Zr4NiGe (I422)

The starting structure is a calculated one from the Alexandria database (agm005877140).

r2SCAN: meta-GGA DFT (our DFT code), gave the structure
HSE06: hybrid DFT (our DFT code), at the r2SCAN geometry
PBEsol: plane-wave DFT (our DFT code), relaxed for itself
PET-OMat-S: machine-learned potential, relaxed for itself

Computing times, on virtual CPUs of a shared AMD EPYC server
Method | k-points | One run
r2SCAN (our DFT code) | 8×8×8 | 72 s on 1 CPU
r2SCAN (VASP) | 8×8×8 | not given
PBEsol (our DFT code) | 8×8×8 | 31 s on 1 CPU
r2SCAN (our DFT code, second run) | 8×8×8 | 51 s on 1 CPU
MS1 (VASP) | 8×8×8 | not given
HSE06 (our DFT code) | 8×8×8 | 2 min on 8 CPUs
HSEsol (our DFT code) | 8×8×8 | 1.8 min on 8 CPUs
PET-OMat-S | n/a | under 1 s on 1 CPU
PBEsol+DMFT (w2dynamics) | 8×8×8 | not given
One run is the wall time to compute the 6-atom cell from scratch, at fixed geometry with those k-points, plus any analysis of its bands, orbitals and charges, which differs between methods. DMFT's k-points and times are for primitive cells, which can have fewer atoms, and one run covers its bands and all the iterations of its loop.

The properties listed below are for a state with no moment on Ni. HSE06 tends to make a metal's bands too wide and its moments too large, so a GGA is often nearer to measurement. The density of states is a broadened average over interpolated bands, and can be 20% or more from the value at the Fermi level itself.

The crystal is tetragonal (I422). Its primitive cell in extended XYZ format, in Å:
6
Lattice="-3.2707 3.2707 2.7005 3.2707 -3.2707 2.7005 3.2707 3.2707 -2.7005" pbc="T T T"
Ni 0 0 0
Ge 0 0 2.7
Zr 1.04 4.311 1.35
Zr 2.23 1.04 1.35
Zr -1.04 2.23 1.35
Zr 4.311 -1.04 1.35

At 0 K, PBEsol finds no imaginary vibration at the zone centre.

Property | r2SCAN | HSE06 | PBEsol | PET-OMat-S
Formation energy (eV/atom) | −0.519 | n/a | −0.537 | −0.484
Volume per atom (Å³) | 19.26 | n/a | 18.61 | 19.32
Bulk modulus (GPa) | n/a | n/a | 125 | 106
Density of states at E_F (states/eV per atom) | 1.10 | 0.84 | 1.13 | n/a
Shear modulus (GPa) | n/a | n/a | 32 | 34
Debye temperature from elasticity (K) | n/a | n/a | 262 | 273
Highest phonon at Γ (cm⁻¹) | n/a | n/a | 255 | 243

It has no band gap in r2SCAN, and the states at the Fermi level are mainly Zr d. It has none in HSE06 or HSEsol either. Dynamical mean-field theory (PBEsol+DMFT in w2dynamics; U = 8.5 eV and J = 0.93 eV on Ni d) describes the paramagnet at 600 K. Such results depend on U and J. The paramagnet is a Fermi liquid. It has a mass enhancement of 1.0 and no large unscreened d moment.